Relaxed structures: Hf2Ni2Au

Biaxial strain was applied to Hf2Ni2Au in the (100) plane. Positive strain is tensile. Indices refer to the conventional cell of the ordered crystal (P4/mbm). The atoms and the rest of the lattice relaxed, so that the only stress is the imposed one.

Hf2Ni2Au (P4/mbm), relaxed in r2SCAN (our DFT code):
{"group": "P4/mbm", "cell": {"a": 6.963, "c": 3.266}, "sites": [["Au", "2b", 0, 0, 0.5], ["Hf", "4g", 0.1721, 0.6721, 0], ["Ni", "4h", 0.1247, 0.3753, 0.5]]}

Hf2Ni2Au (P4/mbm), relaxed in SG4 (VASP):
{"group": "P4/mbm", "cell": {"a": 6.906, "c": 3.255}, "sites": [["Au", "2b", 0, 0, 0.5], ["Hf", "4g", 0.1726, 0.6726, 0], ["Ni", "4h", 0.1246, 0.3754, 0.5]]}

Hf2Ni2Au (P4/mbm), relaxed in HSE06 (our DFT code):
{"group": "P4/mbm", "cell": {"a": 6.998, "c": 3.247}, "sites": [["Au", "2b", 0, 0, 0.5], ["Hf", "4g", 0.1717, 0.6717, 0], ["Ni", "4h", 0.125, 0.375, 0.5]]}

Hf2Ni2Au (P4/mbm), -1% biaxial strain in the (100) plane, relaxed in r2SCAN (our DFT code):
{"group": "Pbam", "cell": {"a": 6.892, "b": 7.024, "c": 3.234}, "sites": [["Au", "2b", 0, 0, 0.5], ["Hf", "4g", 0.1724, 0.328, 0], ["Ni", "4h", 0.1248, 0.6245, 0.5]]}

Hf2Ni2Au (P4/mbm), -1% biaxial strain in the (100) plane, relaxed in PBEsol (our DFT code):
{"group": "Pbam", "cell": {"a": 6.844, "b": 6.978, "c": 3.227}, "sites": [["Au", "2b", 0, 0, 0.5], ["Hf", "4g", 0.1728, 0.3276, 0], ["Ni", "4h", 0.1247, 0.6244, 0.5]]}

Hf2Ni2Au (P4/mbm), -1% biaxial strain in the (100) plane, relaxed in SG4 (VASP):
{"group": "Pbam", "cell": {"a": 6.837, "b": 6.969, "c": 3.222}, "sites": [["Au", "2b", 0, 0, 0.5], ["Hf", "4g", 0.173, 0.3275, 0], ["Ni", "4h", 0.1247, 0.6245, 0.5]]}

Hf2Ni2Au (P4/mbm), -1% biaxial strain in the (100) plane, relaxed in HSE06 (our DFT code):
{"group": "Pbam", "cell": {"a": 6.927, "b": 7.049, "c": 3.216}, "sites": [["Au", "2b", 0, 0, 0.5], ["Hf", "4g", 0.1719, 0.3281, 0], ["Ni", "4h", 0.1251, 0.6247, 0.5]]}

Hf2Ni2Au (P4/mbm), -2% biaxial strain in the (100) plane, relaxed in r2SCAN (our DFT code):
{"group": "Pbam", "cell": {"a": 6.823, "b": 7.09, "c": 3.202}, "sites": [["Au", "2b", 0, 0, 0.5], ["Hf", "4g", 0.1725, 0.328, 0], ["Ni", "4h", 0.1252, 0.624, 0.5]]}

Hf2Ni2Au (P4/mbm), -2% biaxial strain in the (100) plane, relaxed in PBEsol (our DFT code):
{"group": "Pbam", "cell": {"a": 6.775, "b": 7.045, "c": 3.194}, "sites": [["Au", "2b", 0, 0, 0.5], ["Hf", "4g", 0.1729, 0.3276, 0], ["Ni", "4h", 0.1251, 0.6239, 0.5]]}

Hf2Ni2Au (P4/mbm), -2% biaxial strain in the (100) plane, relaxed in SG4 (VASP):
{"group": "Pbam", "cell": {"a": 6.768, "b": 7.034, "c": 3.19}, "sites": [["Au", "2b", 0, 0, 0.5], ["Hf", "4g", 0.1731, 0.3275, 0], ["Ni", "4h", 0.1251, 0.624, 0.5]]}

Hf2Ni2Au (P4/mbm), -2% biaxial strain in the (100) plane, relaxed in HSE06 (our DFT code):
{"group": "Pbam", "cell": {"a": 6.857, "b": 7.104, "c": 3.183}, "sites": [["Au", "2b", 0, 0, 0.5], ["Hf", "4g", 0.172, 0.328, 0], ["Ni", "4h", 0.1254, 0.6243, 0.5]]}

Hf2Ni2Au (P4/mbm), -3% biaxial strain in the (100) plane, relaxed in r2SCAN (our DFT code):
{"group": "Pbam", "cell": {"a": 6.753, "b": 7.16, "c": 3.169}, "sites": [["Au", "2b", 0, 0, 0.5], ["Hf", "4g", 0.1724, 0.3278, 0], ["Ni", "4h", 0.1259, 0.6231, 0.5]]}

Hf2Ni2Au (P4/mbm), -3% biaxial strain in the (100) plane, relaxed in PBEsol (our DFT code):
{"group": "Pbam", "cell": {"a": 6.706, "b": 7.119, "c": 3.162}, "sites": [["Au", "2b", 0, 0, 0.5], ["Hf", "4g", 0.1729, 0.3273, 0], ["Ni", "4h", 0.1258, 0.6229, 0.5]]}

Hf2Ni2Au (P4/mbm), -3% biaxial strain in the (100) plane, relaxed in SG4 (VASP):
{"group": "Pbam", "cell": {"a": 6.699, "b": 7.106, "c": 3.157}, "sites": [["Au", "2b", 0, 0, 0.5], ["Hf", "4g", 0.1731, 0.3273, 0], ["Ni", "4h", 0.1257, 0.6231, 0.5]]}

Hf2Ni2Au (P4/mbm), -3% biaxial strain in the (100) plane, relaxed in HSE06 (our DFT code):
{"group": "Pbam", "cell": {"a": 6.787, "b": 7.165, "c": 3.151}, "sites": [["Au", "2b", 0, 0, 0.5], ["Hf", "4g", 0.172, 0.3278, 0], ["Ni", "4h", 0.1259, 0.6237, 0.5]]}

Hf2Ni2Au (P4/mbm), -3% biaxial strain in the (100) plane, other dimensions held, relaxed in r2SCAN (our DFT code):
{"group": "Pbam", "cell": {"a": 6.753, "b": 6.962, "c": 3.169}, "sites": [["Au", "2b", 0, 0, 0.5], ["Hf", "4g", 0.1729, 0.3275, 0], ["Ni", "4h", 0.1251, 0.6243, 0.5]]}

Hf2Ni2Au (P4/mbm), -3% biaxial strain in the (100) plane, other dimensions held, relaxed in PBEsol (our DFT code):
{"group": "Pbam", "cell": {"a": 6.706, "b": 6.914, "c": 3.162}, "sites": [["Au", "2b", 0, 0, 0.5], ["Hf", "4g", 0.1733, 0.3272, 0], ["Ni", "4h", 0.1251, 0.6244, 0.5]]}

Hf2Ni2Au (P4/mbm), -3% biaxial strain in the (100) plane, other dimensions held, relaxed in SG4 (VASP):
{"group": "Pbam", "cell": {"a": 6.699, "b": 6.906, "c": 3.157}, "sites": [["Au", "2b", 0, 0, 0.5], ["Hf", "4g", 0.1734, 0.3272, 0], ["Ni", "4h", 0.1251, 0.6245, 0.5]]}

Hf2Ni2Au (P4/mbm), -3% biaxial strain in the (100) plane, other dimensions held, relaxed in HSE06 (our DFT code):
{"group": "Pbam", "cell": {"a": 6.787, "b": 6.997, "c": 3.151}, "sites": [["Au", "2b", 0, 0, 0.5], ["Hf", "4g", 0.1724, 0.3276, 0], ["Ni", "4h", 0.1255, 0.6246, 0.5]]}
